Crystal record: GdNi4As12 (Im-3)

The starting structure is that of LaRu4P12 (Im-3), with La replaced by Gd, Ru replaced by Ni, and P replaced by As.

VASP relaxed the atoms and the lattice in PBE+U, with PBE PAW potentials (Ni_pv, As, Gd), a 520 eV cutoff, Gaussian smearing of 0.1 eV, U = 6 eV on Gd f and 5×5×5 k-points along the computed cell's own vectors. The spins are collinear and spin–orbit coupling is left out, so no moment has an orbital part. An atom's moment is the part within a sphere round it, so the atoms' moments needn't add up to the cell's.

Computing times, on virtual CPUs of a shared server
Method | k-points | Work | Runs | Total CPU time
PBE+U (VASP) | 5×5×5 | 1 cell of 17 atoms, relaxed | 3 | 43 min
A total includes any relaxation, mostly from another method's geometry, and further runs for band edges, spin states, other properties or references, whose cells and meshes can differ.

The PBE+U formation energy is against the pure elements, each relaxed by the same method, and has no fitted corrections. In a test on known compounds, such values lay typically 0.05 eV per atom from measured enthalpies, and over 0.18 in one case of ten. It doesn't show whether the crystal is stable against other compounds.

The crystal is cubic (Im-3). Its 17-atom cell in JSON:
{"lattice_angstrom": [[-4.2497, 4.2497, 4.2497], [4.2497, -4.2497, 4.2497], [4.2497, 4.2497, -4.2497]], "species": ["Ni", "Ni", "Ni", "Ni", "As", "As", "As", "As", "As", "As", "As", "As", "As", "As", "As", "As", "Gd"], "fractional": [[0.0, 0.0, 0.5], [0.0, 0.5, 0.0], [0.5, 0.0, 0.0], [0.5, 0.5, 0.5], [0.8481, 0.6576, 0.5058], [0.8481, 0.3424, 0.1905], [0.1519, 0.6576, 0.8095], [0.3424, 0.4942, 0.1519], [0.4942, 0.1519, 0.3424], [0.1519, 0.3424, 0.4942], [0.6576, 0.8095, 0.1519], [0.1905, 0.8481, 0.3424], [0.6576, 0.5058, 0.8481], [0.8095, 0.1519, 0.6576], [0.3424, 0.1905, 0.8481], [0.5058, 0.8481, 0.6576], [0.0, 0.0, 0.0]]}

Spin moments in μB, in the same order of atoms:
PBE+U: 0.01 0.01 0.01 0.01 0.00 0.00 0.00 0.00 0.00 0.00 0.00 0.00 0.00 0.00 0.00 0.00 6.96

Net spin moment of the 17-atom cell: PBE+U gives 7.47 μB
Formation energy: PBE+U gives −0.269 eV/atom
Volume: PBE+U gives 18.06 Å³ per atom

In PBE+U the state given has parallel spins, and no gap or one of under 0.1 eV. Its spins started with sizes of 1.5 μB on Ni and 7 μB on Gd. The crystal was first relaxed from a start with the spin of Gd opposed to those of the 3d metals, and one other pattern of signs was then tried at that geometry. That ended with much the same moments as the first. An order that wasn't tried may lie lower. The relaxation kept the symmetry of the atoms and their starting spins. Any distortions of under 0.02 Å were then averaged out.